Relaxed structures: NaGeN

Films of NaGeN with (11-20) faces were cut to different thicknesses. Each has the bulk's composition, and bare surfaces. Indices refer to the conventional cell of the ordered crystal (P63mc). The in-plane lattice was held at the bulk's, and all atoms relaxed.

The (11-20) surface of NaGeN (P63mc), 4.7 Å film, relaxed in PBE (GPAW):
18
Lattice="10.5143 0 0 0 5.3759 0 0 0 16.1038" pbc="T T F"
Na 8.008 0.215 5.843
Na 2.751 5.161 5.843
Ge 9.779 2.426 6.383
Ge 4.522 2.95 6.383
N 4.51 1.137 6.568
N 9.767 4.239 6.568
Ge 5.502 0.415 8.052
N 10.4 1.599 8.052
Na 2.233 2.053 8.052
Na 7.491 3.323 8.052
N 5.142 3.777 8.052
Ge 0.245 4.961 8.052
N 4.51 1.137 9.536
N 9.767 4.239 9.536
Ge 9.779 2.426 9.721
Ge 4.522 2.95 9.721
Na 8.008 0.215 10.261
Na 2.751 5.161 10.261

The (11-20) surface of NaGeN (P63mc), 6.2 Å film, relaxed in PBE (GPAW):
24
Lattice="10.5143 0 0 0 5.3759 0 0 0 17.6557" pbc="T T F"
Na 7.945 0.785 6.182
Na 2.688 4.591 6.182
Ge 5.267 2.377 6.649
Ge 0.01 2.998 6.649
N 4.221 0.843 6.664
N 9.478 4.533 6.664
N 9.561 1.878 7.914
N 4.304 3.498 7.914
Ge 10.489 0.133 7.955
Ge 5.232 5.243 7.955
Na 2.584 1.786 8.099
Na 7.842 3.59 8.099
Na 7.842 0.902 9.557
Na 2.584 4.474 9.557
N 4.304 0.81 9.741
Ge 5.232 2.555 9.7
Ge 10.489 2.821 9.7
N 9.561 4.566 9.741
Ge 0.01 0.31 11.007
N 9.478 1.845 10.992
N 4.221 3.531 10.992
Ge 5.267 5.065 11.007
Na 2.688 1.903 11.473
Na 7.945 3.473 11.473

The (11-20) surface of NaGeN (P63mc), 7.8 Å film, relaxed in PBE (GPAW):
30
Lattice="10.5143 0 0 0 5.3759 0 0 0 19.2076" pbc="T T F"
Na 7.873 0.402 5.785
Na 2.615 4.974 5.785
Ge 4.462 2.725 6.282
Ge 9.719 2.651 6.282
N 4.397 0.911 6.542
N 9.654 4.464 6.542
Ge 5.36 0.061 7.973
N 9.838 1.807 8.042
N 4.581 3.569 8.042
Ge 0.103 5.315 7.973
Na 2.595 1.692 8.127
Na 7.852 3.684 8.127
N 4.477 0.883 9.604
Na 8.072 0.946 9.604
Ge 5.427 2.64 9.604
Ge 0.169 2.736 9.604
Na 2.815 4.43 9.604
N 9.734 4.493 9.604
Na 2.595 1.692 11.08
Na 7.852 3.684 11.08
Ge 5.36 0.061 11.235
N 9.838 1.807 11.165
N 4.581 3.569 11.165
Ge 0.103 5.315 11.235
N 4.397 0.911 12.665
N 9.654 4.464 12.665
Ge 4.462 2.725 12.925
Ge 9.719 2.651 12.925
Na 7.873 0.402 13.423
Na 2.615 4.974 13.423

The (11-20) surface of NaGeN (P63mc), 9.3 Å film, relaxed in PBE (GPAW):
36
Lattice="10.5143 0 0 0 5.3759 0 0 0 20.7594" pbc="T T F"
Na 7.812 0.383 5.786
Na 2.555 4.993 5.786
Ge 9.648 2.649 6.296
Ge 4.391 2.727 6.296
N 4.328 0.914 6.568
N 9.585 4.462 6.568
Ge 5.34 0.07 7.962
N 9.843 1.807 8.039
N 4.586 3.569 8.039
Ge 0.083 5.305 7.962
Na 2.576 1.685 8.218
Na 7.833 3.691 8.218
Na 8.044 0.939 9.475
Na 2.786 4.436 9.475
N 4.467 0.875 9.63
Ge 5.415 2.646 9.619
Ge 0.157 2.73 9.619
N 9.724 4.5 9.63
Ge 0.157 0.042 11.14
N 9.724 1.813 11.129
N 4.467 3.563 11.129
Ge 5.415 5.334 11.14
Na 2.786 1.749 11.285
Na 8.044 3.627 11.285
Na 7.833 1.003 12.541
Na 2.576 4.373 12.541
N 4.586 0.881 12.72
N 9.843 4.495 12.72
Ge 0.083 2.618 12.797
Ge 5.34 2.758 12.797
N 9.585 1.774 14.192
N 4.328 3.602 14.192
Ge 4.391 0.039 14.463
Ge 9.648 5.337 14.463
Na 2.555 2.305 14.973
Na 7.812 3.071 14.973
